Crystal record: NaCdP (P63mc)

This crystal was built from NaSnP (P63mc) by replacing Sn by Cd.

PBEsol: plane-wave DFT (our DFT code), gave the structure
HSEsol: hybrid DFT (our DFT code), at the PBEsol geometry
PET-MAD-S 1.6: machine-learned potential, relaxed for itself

Computing times, on virtual CPUs of a shared Intel Xeon (Granite Rapids) server
Method | k-points | One run
PBEsol (our DFT code) | 12×12×4 | 1.7 min on 1 CPU
HSEsol (our DFT code) | 7×7×2 | 2.1 min on 2 CPUs
PET-MAD-S 1.6 | n/a | under 1 s on 1 CPU
One run is the wall time to compute the 6-atom cell from scratch, at fixed geometry with those k-points, plus any analysis of its bands, orbitals and charges, which differs between methods.

The cell's proportions changed by 40% as it relaxed. The formation energy's elemental references include orthorhombic P.

The crystal is hexagonal (P63mc). Its primitive cell in JSON:
{"lattice_angstrom": [[4.3197, 0.0, 0.0], [-2.1598, 3.7409, 0.0], [0.0, 0.0, 9.3042]], "species": ["Na", "Na", "P", "P", "Cd", "Cd"], "fractional": [[0.3333, 0.6667, 0.2682], [0.6667, 0.3333, 0.7682], [0.3333, 0.6667, 0.5771], [0.6667, 0.3333, 0.0771], [0.0, 0.0, 0.0456], [0.0, 0.0, 0.5456]]}

At 0 K, PBEsol finds no imaginary vibration at the zone centre.

Property | PBEsol | HSEsol | PET-MAD-S 1.6
Band gap (eV) | 0.13 | 0.77 | n/a
Formation energy (eV/atom) | −0.250 | n/a | −0.376
Volume per atom (Å³) | 25.06 | n/a | 25.26
Bulk modulus (GPa) | 33 | n/a | 32
Shear modulus (GPa) | 17 | n/a | 17
Debye temperature from elasticity (K) | 241 | n/a | 242
Highest TO phonon at Γ (cm⁻¹) | 277 | n/a | 267

The PBEsol gap is so narrow that the bands may be crossed or inverted. Local-orbital BLYP in the program SIESTA disagrees on the volume per atom, giving 27.64 Å³.